Relaxed structures: Ag3SbS3

In Ag3SbS3, every S atom was replaced by Se or Te. Each began in the structure of Ag3SbS3, and the atoms and the lattice relaxed within its symmetry.

Ag3SbS3 (R3c), relaxed in HSE06:
{"group": "R3c", "cell": {"a": 10.981, "c": 9.547}, "sites": [["Ag", "18b", 0.073, 0.3686, 0.3433], ["S", "18b", 0.108, 0.5525, 0.6798], ["Sb", "6a", 0, 0, 0.3883]]}

Ag3SbSe3 (R3c), relaxed in HSE06:
{"group": "R3c", "cell": {"a": 11.616, "c": 9.337}, "sites": [["Ag", "18b", 0.0682, 0.362, 0.3411], ["Sb", "6a", 0, 0, 0.3804], ["Se", "18b", 0.1046, 0.224, 0.018]]}

Ag3SbSe3 (R3c), relaxed in PBEsol:
{"group": "R3c", "cell": {"a": 11.208, "c": 8.959}, "sites": [["Ag", "18b", 0.0861, 0.3858, 0.3553], ["Sb", "6a", 0, 0, 0.3517], ["Se", "18b", 0.0942, 0.2275, 0.0133]]}

Ag3SbSe3 (R3c), relaxed in r2SCAN:
{"group": "R3c", "cell": {"a": 11.559, "c": 9.108}, "sites": [["Ag", "18b", 0.0753, 0.369, 0.3443], ["Sb", "6a", 0, 0, 0.3717], ["Se", "18b", 0.1, 0.2247, 0.0177]]}

Ag3SbTe3 (R3c), relaxed in HSE06:
{"group": "R3c", "cell": {"a": 12.601, "c": 9.052}, "sites": [["Ag", "18b", 0.0231, 0.3844, 0.9734], ["Sb", "6a", 0, 0, 0.3937], ["Te", "18b", 0.1094, 0.5525, 0.2145]]}

Ag3SbTe3 (R3c), relaxed in PBEsol:
{"group": "R3c", "cell": {"a": 12.482, "c": 8.484}, "sites": [["Ag", "18b", 0.0137, 0.302, 0.3044], ["Sb", "6a", 0, 0, 0.3677], ["Te", "18b", 0.1037, 0.2192, 0.5589]]}

Ag3SbTe3 (R3c), relaxed in r2SCAN:
{"group": "R3c", "cell": {"a": 12.621, "c": 8.939}, "sites": [["Ag", "18b", 0.0241, 0.3827, 0.9729], ["Sb", "6a", 0, 0, 0.3902], ["Te", "18b", 0.1089, 0.552, 0.2162]]}

Ag3SbSe3 (R3c), held on the lattice of Ag3SbS3, relaxed in HSE06:
{"group": "R3c", "cell": {"a": 10.985, "c": 9.543}, "sites": [["Ag", "18b", 0.1006, 0.387, 0.3463], ["Sb", "6a", 0, 0, 0.3711], ["Se", "18b", 0.0942, 0.2286, 0.0158]]}

Ag3SbSe3 (R3c), held on the lattice of Ag3SbS3, relaxed in PBEsol:
{"group": "R3c", "cell": {"a": 10.64, "c": 9.131}, "sites": [["Ag", "18b", 0.1151, 0.3987, 0.3504], ["Sb", "6a", 0, 0, 0.3486], ["Se", "18b", 0.0842, 0.231, 0.0193]]}

Ag3SbSe3 (R3c), held on the lattice of Ag3SbS3, relaxed in r2SCAN:
{"group": "R3c", "cell": {"a": 10.918, "c": 9.274}, "sites": [["Ag", "18b", 0.1094, 0.3932, 0.3479], ["Sb", "6a", 0, 0, 0.3623], ["Se", "18b", 0.089, 0.2292, 0.0172]]}
